Monoclinic Hf4Zr4C3N5 from first principles

The starting structure is that of HfN (Fm-3m), with 3/8 of the N replaced by C and 1/2 of the Hf replaced by Zr in one ordered arrangement.

Method
We optimised the atoms and lattice with plane-wave PBEsol, keeping the symmetry. For comparison we relaxed it with the machine-learned potential PET-MAD-S 1.6.

Computing times, on virtual CPUs of a shared Intel Xeon (Granite Rapids) server
Method | k-points | One run
PBEsol | 11×11×3 | 3.2 min on 4 CPUs
r2SCAN+SOC | 11×11×3 | 12 min on 8 CPUs
PET-MAD-S 1.6 | n/a | under 1 s on 1 CPU
One run is the wall time to compute the 16-atom cell from scratch, at fixed geometry with those k-points, plus any analysis of its bands, orbitals and charges, which differs between methods.

The density of states is a broadened average over interpolated bands, and can be 20% or more from the value at the Fermi level itself. The formation energy's elemental references include diamond-cubic C. The k-mesh alone can make changes of about 3% in the density of states, so its trend here is hardly resolved.

Structure
data_Hf4Zr4C3N5
_symmetry_space_group_name_H-M 'Cm'
_symmetry_Int_Tables_number 8
_cell_length_a 10.727
_cell_length_b 3.231
_cell_length_c 11.2
_cell_angle_alpha 90
_cell_angle_beta 100.06
_cell_angle_gamma 90
loop_
_atom_site_label
_atom_site_fract_x
_atom_site_fract_y
_atom_site_fract_z
C1 0.1274 0 0.6873
C2 0.8728 0 0.8152
C3 0.8735 0 0.3129
N1 0.6278 0 0.4376
N2 0.1261 0 0.1864
N3 0.3775 0 0.0603
N4 0.6225 0 0.9398
N5 0.3724 0 0.5605
Zr1 0.4992 0 0.7494
Zr2 0.0006 0 0.4997
Zr3 0.4995 0 0.2507
Zr4 0.7518 0 0.1258
Hf1 0.998 0 0.999
Hf2 0.2518 0 0.3745
Hf3 0.2494 0 0.8743
Hf4 0.7497 0 0.6265

Properties
Property | PBEsol | PET-MAD-S 1.6
Formation energy (eV/atom) | −1.601 | −1.692
Volume per atom (Å³) | 11.94 | 12.24
Bulk modulus (GPa) | n/a | 209
Density of states within 0.4 eV of E_F (states/eV per atom) | 0.26 | n/a

It has no band gap in PBEsol, and the states at the Fermi level are mainly Zr d and Hf d.

Stability
At 0 K, PET-MAD-S 1.6 finds no imaginary vibration in a supercell of 64 atoms.